Relaxed structures: Al8P6AsSb

One point defect at a time was put into Al8P6AsSb: Al vacancy (next to 1 As and 3 P); Sb interstitial; H interstitial. The perfect cell has 32 atoms. Its lattice was held, and the atoms relaxed.

A neutral Al vacancy (next to 1 As and 3 P) in Al8P6AsSb (Amm2), 32-atom cell, relaxed in r2SCAN:
31
Lattice="0 7.9076 0 7.9075 -3.9538 -5.5866 -7.9075 -3.9538 -5.5866" pbc="T T T"
P -1.934 -5.948 -9.773
P 1.934 -5.948 -9.773
P -1.908 -1.983 -9.786
P 1.908 -1.983 -9.786
Al 0 -5.888 -8.368
Al 0 -2.012 -8.36
P -3.971 -3.921 -6.988
P 0 -3.949 -6.961
P 3.971 -3.921 -6.988
As 0 0.008 -6.973
Sb -3.959 0.038 -6.949
Sb 3.959 0.038 -6.949
Al -5.979 -3.962 -5.622
Al 5.979 -3.962 -5.622
Al -1.996 -3.946 -5.602
Al 1.996 -3.946 -5.602
Al -6.128 -0.024 -5.5
Al 6.128 -0.024 -5.5
Al -1.822 0.031 -5.37
Al 1.822 0.031 -5.37
P -1.95 -1.989 -4.175
P 1.95 -1.989 -4.175
P -2.043 2.037 -4.208
P 2.043 2.037 -4.208
Al -3.966 -1.814 -2.893
Al 3.966 -1.814 -2.893
Al -3.991 1.857 -2.912
Al 3.991 1.857 -2.912
Al 0 5.925 -2.764
As 0 3.731 -1.602
P 0 -0.054 -1.396

A neutral Al vacancy (next to 1 As and 3 P) in Al8P6AsSb (Amm2), 32-atom cell, relaxed in PBEsol:
31
Lattice="0 7.8946 0 7.8943 -3.9473 -5.5707 -7.8943 -3.9473 -5.5707" pbc="T T T"
P -1.925 -5.945 -9.761
P 1.925 -5.945 -9.761
P -1.899 -2.007 -9.783
P 1.899 -2.007 -9.783
Al 0 -5.872 -8.345
Al 0 -2.012 -8.334
P -3.955 -3.916 -6.957
P 3.955 -3.916 -6.957
P 0 -3.941 -6.93
Sb -3.93 0.032 -6.926
As 0 0.017 -6.942
Sb 3.93 0.032 -6.926
Al -5.975 -3.97 -5.614
Al 5.975 -3.97 -5.614
Al -1.989 -3.942 -5.562
Al 1.989 -3.942 -5.562
Al -6.156 -0.05 -5.538
Al 6.156 -0.05 -5.538
Al -1.815 0.096 -5.309
Al 1.815 0.096 -5.309
P -1.946 -1.963 -4.164
P 1.946 -1.963 -4.164
P -1.928 2.089 -4.071
P 1.928 2.089 -4.071
Al -3.964 -1.805 -2.893
Al 3.964 -1.805 -2.893
Al -3.977 1.85 -2.922
Al 3.977 1.85 -2.922
Al 0 5.9 -2.75
As 0 3.584 -1.757
P 0 -0.032 -1.42

A neutral Sb interstitial in Al8P6AsSb (Amm2), 32-atom cell, relaxed in r2SCAN:
33
Lattice="0 7.9076 0 7.9075 -3.9538 -5.5866 -7.9075 -3.9538 -5.5866" pbc="T T T"
P -1.865 -1.862 -9.716
P -1.722 -5.768 -9.563
Al 0.098 -1.887 -8.368
Al 0.287 -5.766 -8.27
P -3.86 -3.85 -7.011
P 0.139 -3.794 -6.973
Sb -3.857 0.121 -7.009
As 0.145 0.095 -6.982
Sb 4.145 -3.315 -6.776
Sb 4.082 -0.195 -6.832
P 3.267 2.236 -6.821
Al -5.899 -3.886 -5.78
Al -1.852 -3.826 -5.712
Al -5.983 0.112 -5.585
Al -1.765 0.112 -5.529
Al 1.914 0.089 -5.367
Al 1.914 4.063 -5.401
Al 6.257 -3.761 -5.319
Al 6.198 0.086 -5.349
P -6.005 -1.941 -4.443
P -1.848 -1.9 -4.274
P -5.984 2.114 -4.331
P -1.787 2.14 -4.323
P 1.938 -1.86 -4.041
P 1.944 2.065 -4.045
Al -3.974 -1.992 -3.341
Al -3.888 2.121 -3.328
Al 4.045 -1.73 -2.904
Al 4.009 1.957 -2.884
Al -0.022 -1.837 -2.75
Al -0.002 2.046 -2.734
P 0.003 0.092 -1.407
As 0.004 4.069 -1.415

A neutral Sb interstitial in Al8P6AsSb (Amm2), 32-atom cell, relaxed in PBEsol:
33
Lattice="0 7.8946 0 7.8943 -3.9473 -5.5707 -7.8943 -3.9473 -5.5707" pbc="T T T"
P -1.884 -1.865 -9.697
P -1.697 -5.76 -9.521
Al 0.079 -1.892 -8.355
Al 0.322 -5.756 -8.223
P -3.852 -3.839 -6.99
Sb -3.846 0.127 -6.992
As 0.147 0.082 -6.969
P 0.14 -3.782 -6.946
Sb 4.133 -3.347 -6.786
Sb 4.092 -0.25 -6.849
P 3.238 2.171 -6.727
Al -5.884 -3.864 -5.765
Al -1.854 -3.811 -5.693
Al -5.976 0.116 -5.575
Al -1.757 0.105 -5.511
Al 1.928 0.101 -5.369
Al 1.903 4.074 -5.37
Al 6.182 0.075 -5.334
Al 6.243 4.139 -5.294
P -5.98 -1.924 -4.418
P -1.836 -1.896 -4.25
P -6.007 2.12 -4.338
P -1.779 2.137 -4.323
P 1.953 -1.84 -4.031
P 1.924 2.067 -4.033
Al -3.899 2.08 -3.376
Al -3.955 -1.913 -3.289
Al 4.055 -1.719 -2.905
Al 3.988 1.955 -2.88
Al -0.008 -1.82 -2.742
Al -0.02 2.043 -2.721
P -0.001 0.099 -1.395
As -0.001 4.069 -1.419

A neutral H interstitial in Al8P6AsSb (Amm2), 32-atom cell, relaxed in r2SCAN:
33
Lattice="0 7.9076 0 7.9075 -3.9538 -5.5866 -7.9075 -3.9538 -5.5866" pbc="T T T"
P -1.916 -5.944 -9.789
P -1.938 -1.977 -9.802
Al 0.024 -5.899 -8.402
Al 0.001 -2.001 -8.429
Al 3.435 -2.151 -8.151
P -3.917 -3.947 -6.996
P 0.063 -3.936 -7.033
Sb -3.911 0.013 -7.001
As 0.078 -0.007 -7.048
Sb 4.009 0.037 -6.994
P 3.957 -4.046 -6.937
Al -1.901 -3.87 -5.686
Al 5.973 -3.957 -5.596
Al -5.903 -3.936 -5.628
Al -1.788 -0.031 -5.556
Al 1.98 3.938 -5.575
Al -6.004 -0.019 -5.51
Al 1.911 -0.004 -5.485
Al 6.093 -0.015 -5.48
P -1.618 2.028 -4.389
P -6.026 1.983 -4.269
P -5.943 -1.987 -4.214
P -1.897 -1.962 -4.21
P 1.981 -1.986 -4.205
P 1.992 1.969 -4.189
H -2.851 1.974 -3.601
Al -3.927 -1.847 -2.962
Al 3.984 -1.837 -2.913
Al 3.991 1.85 -2.91
Al 0.045 -1.94 -2.813
Al 0.118 1.95 -2.767
P 0.023 -0.003 -1.406
As 0.033 3.964 -1.428

A neutral H interstitial in Al8P6AsSb (Amm2), 32-atom cell, relaxed in PBEsol:
33
Lattice="0 7.8946 0 7.8943 -3.9473 -5.5707 -7.8943 -3.9473 -5.5707" pbc="T T T"
P -1.908 -5.946 -9.769
P -1.93 -1.973 -9.775
Al 0.024 -5.894 -8.382
Al 0.009 -2 -8.409
Al 3.191 -2.137 -7.945
P -3.902 -3.944 -6.986
P 0.076 -3.938 -7.021
Sb -3.899 0.007 -6.993
As 0.083 -0.005 -7.023
Sb 4.046 0.059 -6.993
P 3.971 -4.065 -6.927
Al -1.891 -3.875 -5.679
Al 5.975 -3.959 -5.589
Al -5.884 -3.929 -5.628
Al 1.992 3.921 -5.572
Al -5.987 -0.027 -5.5
Al -1.793 -0.023 -5.529
Al 1.938 -0.008 -5.488
Al 6.109 -0.018 -5.457
P -6.007 1.982 -4.282
P -1.666 2.029 -4.345
P -5.937 -1.993 -4.211
P -1.88 -1.969 -4.213
P 1.991 -1.991 -4.212
P 1.989 1.96 -4.186
H -2.842 2.068 -3.499
Al -3.914 -1.838 -2.988
Al 3.981 -1.837 -2.916
Al 3.982 1.841 -2.912
Al 0.059 -1.934 -2.82
Al 0.115 1.942 -2.771
P 0.031 -0.006 -1.411
As 0.043 3.958 -1.438
